Monoclinic MnCoSb4 from first principles

The starting structure is that of FeSb2 (Pnnm), with Fe replaced by equal parts of Mn and Co in one ordered arrangement.

Structure relaxed by PBEsol in the program Quantum ESPRESSO. Also run on that structure: r2SCAN (VASP). Relaxed separately: the machine-learned potential PET-OMat-S.

Computing times, on virtual CPUs of a shared server
Method | k-points | One run
PBEsol (Quantum ESPRESSO) | 7×12×6 | 2.8 min on 16 CPUs
r2SCAN (VASP) | 7×12×6 | not given
PET-OMat-S | n/a | under 1 s on 1 CPU
One run is the wall time to compute the 6-atom cell from scratch, at fixed geometry with those k-points, plus any analysis of its bands, orbitals and charges, which differs between methods.

The density of states is a broadened average over interpolated bands, and can be 20% or more from the value at the Fermi level itself. The formation energy's elemental references include antiferromagnetic fcc Mn. Bulk MnCoSb4 was computed with parallel spins. At its relaxed geometry under PBEsol, one antiparallel start ends within 15 meV per magnetic atom, so the true order is left open.

The crystal is monoclinic (P2/m). Its primitive cell in JSON:
{"lattice_angstrom": [[5.6893, 0.0, -0.003], [0.0, 3.2986, 0.0], [-0.0033, 0.0, 6.4751]], "species": ["Mn", "Co", "Sb", "Sb", "Sb", "Sb"], "fractional": [[0.5, 0.5, 0.5], [0.0, 0.0, 0.0], [0.1928, 0.0, 0.3517], [0.8072, 0.0, 0.6483], [0.2978, 0.5, 0.8618], [0.7022, 0.5, 0.1382]]}

Property | PBEsol | PET-OMat-S | r2SCAN
Formation energy (eV/atom) | −0.096 | −0.079 | n/a
Spin moment per atom (μB) | 0.31 | n/a | 0.37
Volume per atom (Å³) | 20.25 | 20.69 | n/a
Bulk modulus (GPa) | n/a | 89 | n/a
Density of states at E_F (states/eV per atom) | 0.44 | n/a | 0.34

It has no band gap in PBEsol, and the states at the Fermi level are mainly Mn d and Co d.

At 0 K, PET-OMat-S finds it unstable, with imaginary vibration in a supercell of 12 atoms (down to 64i cm⁻¹).